Relaxed structures: BaMg2LaCo

In BaMg2LaCo, every Co atom was replaced by Mn, Fe, Ni or Cu. Each began in the structure of BaMg2LaCo, and the atoms and the lattice relaxed within its symmetry.

BaMg2LaCo (P4/mmm), relaxed in BEEF-vdW (VASP):
{"group": "P4/mmm", "cell": {"a": 5.357, "c": 5.069}, "sites": [["Ba", "1a", 0, 0, 0], ["Co", "1d", 0.5, 0.5, 0.5], ["La", "1c", 0.5, 0.5, 0], ["Mg", "2e", 0, 0.5, 0.5]]}

BaMg2LaCo (P4/mmm), relaxed in r2SCAN (GPAW):
{"group": "P4/mmm", "cell": {"a": 5.351, "c": 5.016}, "sites": [["Ba", "1a", 0, 0, 0], ["Co", "1d", 0.5, 0.5, 0.5], ["La", "1c", 0.5, 0.5, 0], ["Mg", "2e", 0, 0.5, 0.5]]}

BaMg2LaCo (P4/mmm), relaxed in AM05 (SIESTA):
{"group": "P4/mmm", "cell": {"a": 5.284, "c": 4.94}, "sites": [["Ba", "1a", 0, 0, 0], ["Co", "1d", 0.5, 0.5, 0.5], ["La", "1c", 0.5, 0.5, 0], ["Mg", "2e", 0, 0.5, 0.5]]}

BaMg2LaMn (P4/mmm), spin-polarized, relaxed in BEEF-vdW (VASP):
{"group": "P4/mmm", "cell": {"a": 5.479, "c": 5.156}, "sites": [["Ba", "1a", 0, 0, 0], ["La", "1c", 0.5, 0.5, 0], ["Mg", "2e", 0, 0.5, 0.5], ["Mn", "1d", 0.5, 0.5, 0.5]]}

BaMg2LaMn (P4/mmm), spin-polarized, relaxed in r2SCAN (GPAW) (doubtful):
{"group": "P4/mmm", "cell": {"a": 5.513, "c": 5.277}, "sites": [["Ba", "1a", 0, 0, 0], ["La", "1c", 0.5, 0.5, 0], ["Mg", "2e", 0, 0.5, 0.5], ["Mn", "1d", 0.5, 0.5, 0.5]]}

BaMg2LaMn (P4/mmm), spin-polarized, relaxed in AM05 (SIESTA):
{"group": "P4/mmm", "cell": {"a": 5.4, "c": 4.976}, "sites": [["Ba", "1a", 0, 0, 0], ["La", "1c", 0.5, 0.5, 0], ["Mg", "2e", 0, 0.5, 0.5], ["Mn", "1d", 0.5, 0.5, 0.5]]}

BaMg2LaFe (P4/mmm), relaxed in BEEF-vdW (VASP):
{"group": "P4/mmm", "cell": {"a": 5.401, "c": 4.957}, "sites": [["Ba", "1a", 0, 0, 0], ["Fe", "1d", 0.5, 0.5, 0.5], ["La", "1c", 0.5, 0.5, 0], ["Mg", "2e", 0, 0.5, 0.5]]}

BaMg2LaFe (P4/mmm), relaxed in r2SCAN (GPAW):
{"group": "P4/mmm", "cell": {"a": 5.405, "c": 4.908}, "sites": [["Ba", "1a", 0, 0, 0], ["Fe", "1d", 0.5, 0.5, 0.5], ["La", "1c", 0.5, 0.5, 0], ["Mg", "2e", 0, 0.5, 0.5]]}

BaMg2LaFe (P4/mmm), relaxed in AM05 (SIESTA):
{"group": "P4/mmm", "cell": {"a": 5.327, "c": 4.866}, "sites": [["Ba", "1a", 0, 0, 0], ["Fe", "1d", 0.5, 0.5, 0.5], ["La", "1c", 0.5, 0.5, 0], ["Mg", "2e", 0, 0.5, 0.5]]}

BaMg2LaNi (P4/mmm), unstable to distortion according to a learned potential, relaxed in BEEF-vdW (VASP):
{"group": "P4/mmm", "cell": {"a": 5.361, "c": 5.195}, "sites": [["Ba", "1a", 0, 0, 0], ["La", "1c", 0.5, 0.5, 0], ["Mg", "2e", 0, 0.5, 0.5], ["Ni", "1d", 0.5, 0.5, 0.5]]}

BaMg2LaNi (P4/mmm), unstable to distortion according to a learned potential, relaxed in r2SCAN (GPAW):
{"group": "P4/mmm", "cell": {"a": 5.355, "c": 5.128}, "sites": [["Ba", "1a", 0, 0, 0], ["La", "1c", 0.5, 0.5, 0], ["Mg", "2e", 0, 0.5, 0.5], ["Ni", "1d", 0.5, 0.5, 0.5]]}

BaMg2LaNi (P4/mmm), unstable to distortion according to a learned potential, relaxed in AM05 (SIESTA):
{"group": "P4/mmm", "cell": {"a": 5.274, "c": 5.056}, "sites": [["Ba", "1a", 0, 0, 0], ["La", "1c", 0.5, 0.5, 0], ["Mg", "2e", 0, 0.5, 0.5], ["Ni", "1d", 0.5, 0.5, 0.5]]}

BaMg2LaCu (P4/mmm), unstable to distortion according to a learned potential, relaxed in BEEF-vdW (VASP):
{"group": "P4/mmm", "cell": {"a": 5.315, "c": 5.577}, "sites": [["Ba", "1a", 0, 0, 0], ["Cu", "1d", 0.5, 0.5, 0.5], ["La", "1c", 0.5, 0.5, 0], ["Mg", "2e", 0, 0.5, 0.5]]}

BaMg2LaCu (P4/mmm), unstable to distortion according to a learned potential, relaxed in r2SCAN (GPAW):
{"group": "P4/mmm", "cell": {"a": 5.288, "c": 5.527}, "sites": [["Ba", "1a", 0, 0, 0], ["Cu", "1d", 0.5, 0.5, 0.5], ["La", "1c", 0.5, 0.5, 0], ["Mg", "2e", 0, 0.5, 0.5]]}

BaMg2LaCu (P4/mmm), unstable to distortion according to a learned potential, relaxed in AM05 (SIESTA):
{"group": "P4/mmm", "cell": {"a": 5.22, "c": 5.455}, "sites": [["Ba", "1a", 0, 0, 0], ["Cu", "1d", 0.5, 0.5, 0.5], ["La", "1c", 0.5, 0.5, 0], ["Mg", "2e", 0, 0.5, 0.5]]}
